Relaxed structures: Cs2PbBrI3

Films of Cs2PbBrI3 were cut with (001), (010) or (100) faces. Each has the bulk's composition, and bare surfaces. Indices refer to the conventional cell of the ordered crystal (Immm). On the tetragonal axes of the simpler crystal in which Br and I aren't told apart, (001) is of the type {001}, (010) is of the type {100} and (100) is of the type {100}. The in-plane lattice was held at the bulk's, and all atoms relaxed.

Cs2PbBrI3 (Immm), relaxed in HSE06 (VASP):
{"group": "Immm", "cell": {"a": 5.957, "b": 6.297, "c": 19.54}, "sites": [["Br", "2b", 0, 0.5, 0.5], ["Cs", "4i", 0, 0, 0.3614], ["I", "2d", 0, 0.5, 0], ["I", "4i", 0, 0, 0.1647], ["Pb", "2a", 0, 0, 0]]}

Cs2PbBrI3 (Immm), relaxed in PBEsol (GPAW):
{"group": "Immm", "cell": {"a": 5.858, "b": 6.173, "c": 19.097}, "sites": [["Br", "2b", 0, 0.5, 0.5], ["Cs", "4i", 0, 0, 0.3629], ["I", "2d", 0, 0.5, 0], ["I", "4i", 0, 0, 0.1663], ["Pb", "2a", 0, 0, 0]]}

The (001) surface of Cs2PbBrI3 (Immm), 9.5 Å film, relaxed in HSE06 (VASP):
7
Lattice="6.2972 0 0 0 5.9571 0 0 0 19.3435" pbc="T T F"
I 3.149 2.979 6.455
Cs 0 0 7.015
Br 3.149 0 9.672
I 0 2.979 9.672
Pb 3.149 2.979 9.672
Cs 0 0 12.328
I 3.149 2.979 12.888

The (001) surface of Cs2PbBrI3 (Immm), 9.5 Å film, relaxed in PBEsol (GPAW):
7
Lattice="6.1728 0 0 0 5.8576 0 0 0 19.3435" pbc="T T F"
I 3.086 2.929 6.496
Cs 0 0 7.095
Br 3.086 0 9.672
I 0 2.929 9.672
Pb 3.086 2.929 9.672
Cs 0 0 12.249
I 3.086 2.929 12.847

The (001) surface of Cs2PbBrI3 (Immm), 9.5 Å film, relaxed in r2SCAN (VASP):
7
Lattice="6.2584 0 0 0 5.9347 0 0 0 19.3435" pbc="T T F"
I 3.129 2.967 6.45
Cs 0 0 7.026
Br 3.129 0 9.672
I 0 2.967 9.672
Pb 3.129 2.967 9.672
Cs 0 0 12.317
I 3.129 2.967 12.893

The (010) surface of Cs2PbBrI3 (Immm), 9.3 Å film, relaxed in HSE06 (VASP):
21
Lattice="19.5388 0 0 0 5.9571 0 0 0 19.2029" pbc="T T F"
I 0 0 6.362
Pb 9.769 2.979 6.526
Br 9.769 0 6.761
I 6.566 2.979 6.831
I 12.972 2.979 6.831
Cs 2.774 2.979 6.986
Cs 16.765 2.979 6.986
Pb 0 0 9.601
I 3.22 0 9.601
Cs 7.154 0 9.601
Cs 12.385 0 9.601
I 16.319 0 9.601
Br 0 2.979 9.601
I 9.769 2.979 9.601
Cs 2.774 2.979 12.217
Cs 16.765 2.979 12.217
Br 9.769 0 12.442
I 6.566 2.979 12.372
I 12.972 2.979 12.372
Pb 9.769 2.979 12.677
I 0 0 12.841

The (010) surface of Cs2PbBrI3 (Immm), 9.3 Å film, relaxed in PBEsol (GPAW):
21
Lattice="19.097 0 0 0 5.8576 0 0 0 19.2029" pbc="T T F"
I 0 0 6.402
Pb 9.549 2.929 6.552
Br 9.549 0 6.88
I 6.39 2.929 6.925
I 12.707 2.929 6.925
Cs 2.681 2.929 7.053
Cs 16.416 2.929 7.053
Pb 0 0 9.601
I 3.179 0 9.601
Cs 7.011 0 9.601
Cs 12.086 0 9.601
I 15.918 0 9.601
Br 0 2.929 9.601
I 9.549 2.929 9.601
Cs 2.681 2.929 12.15
Cs 16.416 2.929 12.15
Br 9.549 0 12.323
I 6.39 2.929 12.278
I 12.707 2.929 12.278
Pb 9.549 2.929 12.651
I 0 0 12.801

The (010) surface of Cs2PbBrI3 (Immm), 9.3 Å film, relaxed in r2SCAN (VASP):
21
Lattice="19.4813 0 0 0 5.9347 0 0 0 19.2029" pbc="T T F"
I 0 0 6.356
Pb 9.741 2.967 6.522
Br 9.741 0 6.812
I 6.533 2.967 6.855
I 12.948 2.967 6.855
Cs 2.743 2.967 6.987
Cs 16.738 2.967 6.987
Pb 0 0 9.601
I 3.225 0 9.601
Cs 7.14 0 9.601
Cs 12.341 0 9.601
I 16.256 0 9.601
Br 0 2.967 9.601
I 9.741 2.967 9.601
Cs 2.743 2.967 12.216
Cs 16.738 2.967 12.216
I 6.533 2.967 12.348
I 12.948 2.967 12.348
Br 9.741 0 12.391
Pb 9.741 2.967 12.681
I 0 0 12.847

The (100) surface of Cs2PbBrI3 (Immm), 8.8 Å film, relaxed in HSE06 (VASP):
21
Lattice="19.5388 0 0 0 6.2972 0 0 0 18.88" pbc="T T F"
Br 0 0 6.429
I 9.769 0 6.392
Pb 9.769 3.149 6.562
Cs 2.799 3.149 6.833
I 6.573 3.149 6.849
I 12.966 3.149 6.849
Cs 16.74 3.149 6.833
Pb 0 0 9.44
I 3.231 0 9.44
Cs 7.138 0 9.44
Cs 12.401 0 9.44
I 16.308 0 9.44
I 0 3.149 9.44
Br 9.769 3.149 9.44
Cs 2.799 3.149 12.047
I 6.573 3.149 12.031
I 12.966 3.149 12.031
Cs 16.74 3.149 12.047
Pb 9.769 3.149 12.318
Br 0 0 12.451
I 9.769 0 12.488

The (100) surface of Cs2PbBrI3 (Immm), 8.8 Å film, relaxed in PBEsol (GPAW):
21
Lattice="19.097 0 0 0 6.1728 0 0 0 18.88" pbc="T T F"
I 9.549 0 6.343
Br 0 0 6.459
Pb 9.549 3.086 6.591
Cs 2.709 3.086 6.883
Cs 16.388 3.086 6.883
I 6.399 3.086 6.964
I 12.698 3.086 6.964
Pb 0 0 9.44
I 3.191 0 9.44
Cs 7.028 0 9.44
Cs 12.069 0 9.44
I 15.906 0 9.44
I 0 3.086 9.44
Br 9.549 3.086 9.44
I 6.399 3.086 11.916
I 12.698 3.086 11.916
Cs 2.709 3.086 11.997
Cs 16.388 3.086 11.997
Pb 9.549 3.086 12.29
Br 0 0 12.421
I 9.549 0 12.537

The (100) surface of Cs2PbBrI3 (Immm), 8.8 Å film, relaxed in r2SCAN (VASP):
21
Lattice="19.4813 0 0 0 6.2584 0 0 0 18.88" pbc="T T F"
I 9.741 0 6.343
Br 0 0 6.424
Pb 9.741 3.129 6.56
Cs 2.763 3.129 6.82
Cs 16.718 3.129 6.82
I 6.541 3.129 6.891
I 12.94 3.129 6.891
Pb 0 0 9.44
I 3.237 0 9.44
Cs 7.15 0 9.44
Cs 12.332 0 9.44
I 16.244 0 9.44
I 0 3.129 9.44
Br 9.741 3.129 9.44
I 6.541 3.129 11.989
I 12.94 3.129 11.989
Cs 2.763 3.129 12.06
Cs 16.718 3.129 12.06
Pb 9.741 3.129 12.32
Br 0 0 12.456
I 9.741 0 12.537
